Crystal record: Au2Ag3In5Ga2 (Cm)

Au2Ag3In5Ga2 was derived from Au2Ag3In5Sn2 (Cm; itself made from AgIn3 by substitution) by replacing Sn by Ga.

How was it computed?
PBEsol: plane-wave DFT (VASP), gave the structure

Computing times, on virtual CPUs of a shared server
Method | k-points | One run
PBEsol (VASP) | 7×7×3 | 3.6 min on 4 CPUs
r2SCAN (VASP) | 7×7×3 | 3.5 min on 16 CPUs
One run is the wall time to compute the 12-atom cell from scratch, at fixed geometry with those k-points, plus any analysis of its bands, orbitals and charges, which differs between methods.

The cell's proportions changed by 25% as it relaxed. The density of states is a broadened average over interpolated bands, and can be 20% or more from the value at the Fermi level itself.

What does the calculation predict?
Method | Formation energy (eV/atom) | Volume per atom (Å³) | Density of states within 0.4 eV of E_F (states/eV per atom)
PBEsol | −0.018 | 20.28 | 0.32

It has no band gap in PBEsol. The machine-learned potential PET-OMAD-S has no result, as it relaxes the parent to another structure.

Where are the atoms?
The crystal is monoclinic, Cm (No. 8), with a = 11.325 Å, b = 4.032 Å, c = 11.098 Å, β = 106.2°. Its sites are Ag 2a (0.0339, 0, 0.9876), 2a (0.6737, 0, 0.6810), 2a (0.3097, 0, 0.3304); In 2a (0.3668, 0, 0.8607), 2a (0.3301, 0, 0.5940), 2a (0.9862, 0, 0.4896), 2a (0.6595, 0, 0.4162), 2a (0.9628, 0, 0.2097); Ga 2a (0.6845, 0, 0.9292), 2a (0.0445, 0, 0.7553); Au 2a (0.2998, 0, 0.0791), 2a (0.6486, 0, 0.1672).